Computed properties of Mg3Zn3S5Se (Cm)

The starting structure is that of ZnS (F-43m), with 1/6 of the S replaced by Se and 1/2 of the Zn replaced by Mg in one ordered arrangement.

How was it computed?
Our DFT code relaxed the cell in HSE06, with our DFT code's soft PAW datasets, plane waves to 420 eV, Gaussian smearing of 0.02 eV. A copy was also relaxed with r2SCAN (our DFT code) and the machine-learned potential PET-OMat-S.

Computing times, on virtual CPUs of a shared AMD EPYC server
Method | k-points | One run
HSE06 (our DFT code) | 4×4×4 | 1.8 min on 2 CPUs
HSE06 (VASP) | 3×3×3 | not given
r2SCAN (our DFT code) | 4×4×4 | 69 s on 1 CPU
MS2 (VASP) | 4×4×4 | not given
mTASK (VASP) | 4×4×4 | not given
HSE12 (VASP) | 3×3×3 | not given
PET-OMat-S | n/a | under 1 s on 1 CPU
One run is the wall time to compute the 12-atom cell from scratch, at fixed geometry with those k-points, plus any analysis of its bands, orbitals and charges, which differs between methods. Semilocal runs correct the energies, forces and stresses of HSE06 (VASP) and HSE12 (VASP) for a coarse k-mesh, and a single run's time leaves them out.

The formation energy's elemental references include the S8 molecule.

What does the calculation predict?
Property | HSE06 | r2SCAN | PET-OMat-S
Band gap (eV) | 3.62 | 3.15 | n/a
Formation energy (eV/atom) | −1.246 | −1.294 | −1.091
Volume per atom (Å³) | 21.86 | 21.64 | 22.22
Bulk modulus (GPa) | n/a | n/a | 59

In HSE06 the gap is direct; the valence edge is mainly S p and Se p; the conduction edge is mainly S s and Zn s. mTASK in the program VASP disagrees on the band gap, giving 4.80 eV. Local-orbital LDA in the program CP2K disagrees on the band gap, giving 2.15 eV.

What is known of its stability?
At 0 K, PBEsol in our DFT code finds no imaginary vibration at the zone centre.

Where are the atoms?
data_Mg3Zn3S5Se
_symmetry_space_group_name_H-M 'Cm'
_symmetry_Int_Tables_number 8
_cell_length_a 6.836
_cell_length_b 11.878
_cell_length_c 6.843
_cell_angle_alpha 90
_cell_angle_beta 109.26
_cell_angle_gamma 90
loop_
_atom_site_label
_atom_site_fract_x
_atom_site_fract_y
_atom_site_fract_z
Mg1 0.1676 0.1686 0.9996
Mg2 0.1518 0 0.4944
S1 0.0358 0.172 0.6193
S2 0.048 0.3372 0.1317
S3 0.0348 0 0.1187
Zn1 0.6713 0 0.0122
Zn2 0.1701 0.3297 0.4968
Se1 0.5491 0 0.63